Relaxed structures: Ca2RuIr3Si4

In Ca2RuIr3Si4, one Ru atom in 4 was replaced by Fe, Ni or Pd. All runs used one cell of 40 atoms, in which the atoms and the lattice relaxed.

Ca2RuIr3Si4 (P-4m2), relaxed in HISS:
{"group": "P-4m2", "cell": {"a": 4.147, "c": 9.599}, "sites": [["Ca", "2g", 0, 0.5, 0.2442], ["Ir", "1b", 0.5, 0.5, 0], ["Ir", "2g", 0, 0.5, 0.6275], ["Ru", "1a", 0, 0, 0], ["Si", "1c", 0.5, 0.5, 0.5], ["Si", "1d", 0, 0, 0.5], ["Si", "2g", 0, 0.5, 0.8819]]}

Fe substituting for Ru in Ca2RuIr3Si4 (P-4m2), 1 in 4, relaxed in r2SCAN:
{"group": "I-4m2", "cell": {"a": 8.274, "c": 19.469}, "sites": [["Ca", "8i", 0, 0.2496, 0.6224], ["Ca", "8i", 0, 0.2512, 0.1225], ["Fe", "2a", 0, 0, 0], ["Ir", "8g", 0.2484, 0.2484, 0], ["Ir", "8i", 0, 0.2484, 0.3134], ["Ir", "8i", 0, 0.251, 0.8147], ["Ru", "2b", 0, 0, 0.5], ["Ru", "4f", 0, 0.5, 0.5015], ["Si", "2c", 0, 0.5, 0.25], ["Si", "2d", 0, 0.5, 0.75], ["Si", "4e", 0, 0, 0.2485], ["Si", "8h", 0.2495, 0.2505, 0.75], ["Si", "8i", 0, 0.2437, 0.9403], ["Si", "8i", 0, 0.2516, 0.4396]]}

Fe substituting for Ru in Ca2RuIr3Si4 (P-4m2), 1 in 4, relaxed in PBEsol:
{"group": "I-4m2", "cell": {"a": 8.23, "c": 19.439}, "sites": [["Ca", "8i", 0, 0.2497, 0.6223], ["Ca", "8i", 0, 0.2511, 0.1224], ["Fe", "2a", 0, 0, 0], ["Ir", "8g", 0.2485, 0.2485, 0], ["Ir", "8i", 0, 0.2486, 0.3137], ["Ir", "8i", 0, 0.2509, 0.8148], ["Ru", "2b", 0, 0, 0.5], ["Ru", "4f", 0, 0.5, 0.5016], ["Si", "2c", 0, 0.5, 0.25], ["Si", "2d", 0, 0.5, 0.75], ["Si", "4e", 0, 0, 0.2486], ["Si", "8h", 0.2495, 0.2505, 0.75], ["Si", "8i", 0, 0.2433, 0.9398], ["Si", "8i", 0, 0.2517, 0.4392]]}

Fe substituting for Ru in Ca2RuIr3Si4 (P-4m2), 1 in 4, relaxed in HSE06:
{"group": "I-4m2", "cell": {"a": 8.279, "c": 19.316}, "sites": [["Ca", "8i", 0, 0.2492, 0.622], ["Ca", "8i", 0, 0.2514, 0.1217], ["Fe", "2a", 0, 0, 0], ["Ir", "8g", 0.2487, 0.2487, 0], ["Ir", "8i", 0, 0.2479, 0.3132], ["Ir", "8i", 0, 0.2512, 0.8151], ["Ru", "2b", 0, 0, 0.5], ["Ru", "4f", 0, 0.5, 0.5016], ["Si", "2c", 0, 0.5, 0.25], ["Si", "2d", 0, 0.5, 0.75], ["Si", "4e", 0, 0, 0.2479], ["Si", "8h", 0.2493, 0.2507, 0.75], ["Si", "8i", 0, 0.2432, 0.9416], ["Si", "8i", 0, 0.2516, 0.4404]]}

Fe substituting for Ru in Ca2RuIr3Si4 (P-4m2), 1 in 4, relaxed in HISS:
{"group": "I-4m2", "cell": {"a": 8.272, "c": 19.18}, "sites": [["Ca", "8i", 0, 0.2487, 0.6218], ["Ca", "8i", 0, 0.2519, 0.1214], ["Fe", "2a", 0, 0, 0], ["Ir", "8g", 0.249, 0.249, 0], ["Ir", "8i", 0, 0.247, 0.3128], ["Ir", "8i", 0, 0.252, 0.8156], ["Ru", "2b", 0, 0, 0.5], ["Ru", "4f", 0, 0.5, 0.5018], ["Si", "2c", 0, 0.5, 0.25], ["Si", "2d", 0, 0.5, 0.75], ["Si", "4e", 0, 0, 0.2469], ["Si", "8h", 0.2489, 0.2511, 0.75], ["Si", "8i", 0, 0.2427, 0.9425], ["Si", "8i", 0, 0.2518, 0.4408]]}

Ni substituting for Ru in Ca2RuIr3Si4 (P-4m2), 1 in 4, relaxed in r2SCAN:
{"group": "I-4m2", "cell": {"a": 8.228, "c": 19.693}, "sites": [["Ca", "8i", 0, 0.2481, 0.624], ["Ca", "8i", 0, 0.2521, 0.124], ["Ir", "8g", 0.2467, 0.2467, 0], ["Ir", "8i", 0, 0.2482, 0.3135], ["Ir", "8i", 0, 0.2507, 0.8153], ["Ni", "2a", 0, 0, 0], ["Ru", "2b", 0, 0, 0.5], ["Ru", "4f", 0, 0.5, 0.5003], ["Si", "2c", 0, 0.5, 0.25], ["Si", "2d", 0, 0.5, 0.75], ["Si", "4e", 0, 0, 0.2483], ["Si", "8h", 0.2488, 0.2512, 0.75], ["Si", "8i", 0, 0.2516, 0.4387], ["Si", "8i", 0, 0.2517, 0.9385]]}

Ni substituting for Ru in Ca2RuIr3Si4 (P-4m2), 1 in 4, relaxed in PBEsol:
{"group": "I-4m2", "cell": {"a": 8.186, "c": 19.652}, "sites": [["Ca", "8i", 0, 0.2484, 0.6238], ["Ca", "8i", 0, 0.252, 0.1237], ["Ir", "8g", 0.247, 0.247, 0], ["Ir", "8i", 0, 0.2485, 0.3139], ["Ir", "8i", 0, 0.2504, 0.8153], ["Ni", "2a", 0, 0, 0], ["Ru", "2b", 0, 0, 0.5], ["Ru", "4f", 0, 0.5, 0.5004], ["Si", "2c", 0, 0.5, 0.25], ["Si", "2d", 0, 0.5, 0.75], ["Si", "4e", 0, 0, 0.2486], ["Si", "8h", 0.249, 0.251, 0.75], ["Si", "8i", 0, 0.2509, 0.9381], ["Si", "8i", 0, 0.2516, 0.4382]]}

Ni substituting for Ru in Ca2RuIr3Si4 (P-4m2), 1 in 4, relaxed in HSE06:
{"group": "I-4m2", "cell": {"a": 8.214, "c": 19.639}, "sites": [["Ca", "8i", 0, 0.2473, 0.6239], ["Ca", "8i", 0, 0.2526, 0.1241], ["Ir", "8g", 0.2464, 0.2464, 0], ["Ir", "8i", 0, 0.2476, 0.3134], ["Ir", "8i", 0, 0.2513, 0.8158], ["Ni", "2a", 0, 0, 0], ["Ru", "2b", 0, 0, 0.5], ["Ru", "4f", 0, 0.5, 0.0002], ["Si", "2c", 0, 0.5, 0.25], ["Si", "2d", 0, 0.5, 0.75], ["Si", "4e", 0, 0, 0.2475], ["Si", "8h", 0.2485, 0.2515, 0.75], ["Si", "8i", 0, 0.2515, 0.4392], ["Si", "8i", 0, 0.2541, 0.9392]]}

Ni substituting for Ru in Ca2RuIr3Si4 (P-4m2), 1 in 4, relaxed in HISS:
{"group": "I-4m2", "cell": {"a": 8.196, "c": 19.545}, "sites": [["Ca", "8i", 0, 0.2468, 0.6238], ["Ca", "8i", 0, 0.2533, 0.1243], ["Ir", "8g", 0.2463, 0.2463, 0], ["Ir", "8i", 0, 0.2466, 0.3132], ["Ir", "8i", 0, 0.2523, 0.8164], ["Ni", "2a", 0, 0, 0], ["Ru", "2b", 0, 0, 0.5], ["Ru", "4f", 0, 0.5, 0.0002], ["Si", "2c", 0, 0.5, 0.25], ["Si", "2d", 0, 0.5, 0.75], ["Si", "4e", 0, 0, 0.2464], ["Si", "8h", 0.2481, 0.2519, 0.75], ["Si", "8i", 0, 0.2518, 0.4396], ["Si", "8i", 0, 0.2541, 0.9398]]}

Pd substituting for Ru in Ca2RuIr3Si4 (P-4m2), 1 in 4, relaxed in r2SCAN:
{"group": "I-4m2", "cell": {"a": 8.268, "c": 19.631}, "sites": [["Ca", "8i", 0, 0.2481, 0.6249], ["Ca", "8i", 0, 0.2506, 0.1244], ["Ir", "8g", 0.2482, 0.2482, 0], ["Ir", "8i", 0, 0.2486, 0.814], ["Ir", "8i", 0, 0.2508, 0.3141], ["Pd", "2a", 0, 0, 0], ["Ru", "2b", 0, 0, 0.5], ["Ru", "4f", 0, 0.5, 0.0018], ["Si", "2c", 0, 0.5, 0.25], ["Si", "2d", 0, 0.5, 0.75], ["Si", "4e", 0, 0, 0.2508], ["Si", "8h", 0.2495, 0.2505, 0.75], ["Si", "8i", 0, 0.2493, 0.4386], ["Si", "8i", 0, 0.2609, 0.9374]]}

Pd substituting for Ru in Ca2RuIr3Si4 (P-4m2), 1 in 4, relaxed in PBEsol:
{"group": "I-4m2", "cell": {"a": 8.224, "c": 19.598}, "sites": [["Ca", "8i", 0, 0.2481, 0.6246], ["Ca", "8i", 0, 0.2509, 0.1242], ["Ir", "8g", 0.2483, 0.2483, 0], ["Ir", "8i", 0, 0.2488, 0.8142], ["Ir", "8i", 0, 0.2506, 0.3142], ["Pd", "2a", 0, 0, 0], ["Ru", "2b", 0, 0, 0.5], ["Ru", "4f", 0, 0.5, 0.0017], ["Si", "2c", 0, 0.5, 0.25], ["Si", "2d", 0, 0.5, 0.75], ["Si", "4e", 0, 0, 0.2506], ["Si", "8h", 0.2495, 0.2505, 0.75], ["Si", "8i", 0, 0.2494, 0.4382], ["Si", "8i", 0, 0.2602, 0.937]]}

Pd substituting for Ru in Ca2RuIr3Si4 (P-4m2), 1 in 4, relaxed in HSE06:
{"group": "I-4m2", "cell": {"a": 8.259, "c": 19.539}, "sites": [["Ca", "8i", 0, 0.248, 0.1241], ["Ca", "8i", 0, 0.2496, 0.6252], ["Ir", "8g", 0.2479, 0.2479, 0], ["Ir", "8i", 0, 0.2455, 0.8131], ["Ir", "8i", 0, 0.2542, 0.3156], ["Pd", "2a", 0, 0, 0], ["Ru", "2b", 0, 0, 0.5], ["Ru", "4f", 0, 0.5, 0.0031], ["Si", "2c", 0, 0.5, 0.25], ["Si", "2d", 0, 0.5, 0.75], ["Si", "4e", 0, 0, 0.2543], ["Si", "8h", 0.2496, 0.2504, 0.25], ["Si", "8i", 0, 0.2478, 0.4396], ["Si", "8i", 0, 0.2642, 0.9375]]}

Pd substituting for Ru in Ca2RuIr3Si4 (P-4m2), 1 in 4, relaxed in HISS:
{"group": "I-4m2", "cell": {"a": 8.246, "c": 19.417}, "sites": [["Ca", "8i", 0, 0.2466, 0.124], ["Ca", "8i", 0, 0.2504, 0.6253], ["Ir", "8g", 0.2478, 0.2478, 0], ["Ir", "8i", 0, 0.2444, 0.8127], ["Ir", "8i", 0, 0.2557, 0.3163], ["Pd", "2a", 0, 0, 0], ["Ru", "2b", 0, 0, 0.5], ["Ru", "4f", 0, 0.5, 0.0037], ["Si", "2c", 0, 0.5, 0.25], ["Si", "2d", 0, 0.5, 0.75], ["Si", "4e", 0, 0, 0.2558], ["Si", "8h", 0.2493, 0.2507, 0.25], ["Si", "8i", 0, 0.2471, 0.4403], ["Si", "8i", 0, 0.2656, 0.9377]]}
